Relaxed structures: LiInTe2

One point defect at a time was put into LiInTe2: Li vacancy; Li-on-In antisite; Li interstitial. The perfect cell has 32 atoms. Its lattice was held, and the atoms relaxed.

A neutral Li vacancy in LiInTe2 (I-42d), 32-atom cell, spin-polarized, relaxed in r2SCAN (VASP):
{"group": "I-4", "cell": {"a": 9.177, "c": 25.327}, "sites": [["In", "4e", 0, 0, 0.2485], ["In", "4f", 0, 0.5, 0.5005], ["In", "8g", 0.245, 0.2495, 0.6232], ["Li", "2a", 0, 0, 0], ["Li", "2c", 0, 0.5, 0.25], ["Li", "2d", 0, 0.5, 0.75], ["Li", "8g", 0.246, 0.2462, 0.3762], ["Te", "8g", 0.0007, 0.2513, 0.3122], ["Te", "8g", 0.0012, 0.7623, 0.5577], ["Te", "8g", 0.0024, 0.7522, 0.0629], ["Te", "8g", 0.0033, 0.2545, 0.8139]]}

A neutral Li vacancy in LiInTe2 (I-42d), 32-atom cell, spin-polarized, relaxed in PBEsol (VASP) (doubtful):
{"group": "I-4", "cell": {"a": 9.078, "c": 25.185}, "sites": [["In", "4e", 0, 0, 0.2481], ["In", "4f", 0, 0.5, 0.5014], ["In", "8g", 0.2444, 0.2492, 0.6229], ["Li", "2a", 0, 0, 0], ["Li", "2c", 0, 0.5, 0.25], ["Li", "2d", 0, 0.5, 0.75], ["Li", "8g", 0.2388, 0.7546, 0.6218], ["Te", "8g", 0.0025, 0.2286, 0.5546], ["Te", "8g", 0.0035, 0.2524, 0.3123], ["Te", "8g", 0.0052, 0.7527, 0.0631], ["Te", "8g", 0.0057, 0.2564, 0.8145]]}

A neutral Li-on-In antisite in LiInTe2 (I-42d), 32-atom cell, spin-polarized, relaxed in r2SCAN (VASP):
{"group": "I-4", "cell": {"a": 9.177, "c": 25.327}, "sites": [["In", "2b", 0, 0, 0.5], ["In", "2c", 0, 0.5, 0.25], ["In", "2d", 0, 0.5, 0.75], ["In", "8g", 0.2444, 0.7459, 0.1234], ["Li", "2a", 0, 0, 0], ["Li", "4e", 0, 0, 0.2476], ["Li", "4f", 0, 0.5, 0.0002], ["Li", "8g", 0.2465, 0.2531, 0.125], ["Te", "8g", 0.0009, 0.7512, 0.8137], ["Te", "8g", 0.0025, 0.7555, 0.311], ["Te", "8g", 0.003, 0.2521, 0.5629], ["Te", "8g", 0.0036, 0.2495, 0.0619]]}

A neutral Li-on-In antisite in LiInTe2 (I-42d), 32-atom cell, spin-polarized, relaxed in PBEsol (VASP) (doubtful):
{"group": "I-4", "cell": {"a": 9.078, "c": 25.185}, "sites": [["In", "2b", 0, 0, 0.5], ["In", "2c", 0, 0.5, 0.25], ["In", "2d", 0, 0.5, 0.75], ["In", "8g", 0.2439, 0.7458, 0.1234], ["Li", "2a", 0, 0, 0], ["Li", "4e", 0, 0, 0.2467], ["Li", "4f", 0, 0.5, 0.0013], ["Li", "8g", 0.2454, 0.7471, 0.3754], ["Te", "8g", 0.0035, 0.7519, 0.8141], ["Te", "8g", 0.0036, 0.7581, 0.3107], ["Te", "8g", 0.0037, 0.2545, 0.5626], ["Te", "8g", 0.0057, 0.2481, 0.0618]]}

A neutral Li interstitial in LiInTe2 (I-42d), 32-atom cell, relaxed in r2SCAN (VASP):
33
Lattice="-6.4893 -6.4893 0 -6.4893 6.4893 0 6.4893 0 -12.6634" pbc="T T T"
Li -3.245 3.245 -12.659
Li -3.245 -3.245 -12.555
Te -1.678 -4.929 -11.058
Te -4.811 -1.56 -11.058
Te 1.612 -1.674 -11.048
Te -1.612 1.674 -11.048
In -0.063 -3.28 -9.484
Li -3.195 0.001 -9.494
Li 3.195 -0.001 -9.494
Li -3.245 3.245 -9.485
In 0.063 3.28 -9.484
Te -1.663 -1.624 -7.904
Te -4.835 1.594 -7.863
Te 1.663 1.624 -7.904
Te -1.654 4.895 -7.863
Li 0 0 -6.499
Li -6.489 0 -6.276
In -3.245 -3.245 -6.243
In -3.245 3.245 -6.156
Te -1.481 1.557 -4.815
Te -5.008 4.932 -4.815
Te -4.887 -1.589 -4.686
Te -8.091 1.589 -4.686
Li -6.508 -3.264 -3.184
In -9.802 -0.056 -3.157
In -3.177 0.056 -3.157
Li -6.471 3.264 -3.184
Te -8.284 -1.837 -1.672
Te -4.695 1.837 -1.672
Te -4.871 -4.822 -1.578
Te -1.618 -1.667 -1.578
In -6.489 0 -0.28
In 0 0 -0.015

A neutral Li interstitial in LiInTe2 (I-42d), 32-atom cell, relaxed in PBEsol (VASP):
33
Lattice="-6.4188 -6.4188 0 -6.4188 6.4188 0 6.4188 0 -12.5925" pbc="T T T"
Li -3.209 3.209 -12.529
Li -3.209 -3.209 -12.429
Te -1.688 -4.899 -11
Te 1.566 -1.611 -11.009
Te -4.731 -1.52 -11
Te -1.566 1.611 -11.009
In -0.085 -3.241 -9.445
Li -3.172 0.034 -9.431
Li 3.172 -0.034 -9.431
Li -3.209 3.209 -9.435
In 0.085 3.241 -9.445
Te -1.668 -1.586 -7.867
Te 1.668 1.586 -7.867
Te -4.799 1.585 -7.832
Te -1.62 4.834 -7.832
Li 0 0 -6.505
Li -6.419 0 -6.278
In -3.209 -3.209 -6.196
In -3.209 3.209 -6.074
Te -1.4 1.499 -4.78
Te -5.019 4.92 -4.78
Te -4.86 -1.562 -4.657
Te -7.978 1.562 -4.657
Li -6.441 -3.229 -3.156
Li -6.397 3.229 -3.156
In -9.726 -0.033 -3.144
In -3.111 0.033 -3.144
Te -8.234 -1.841 -1.65
Te -4.603 1.841 -1.65
Te -4.811 -4.72 -1.545
Te -1.608 -1.698 -1.545
In -6.419 0 -0.357
In 0 0 -0.03
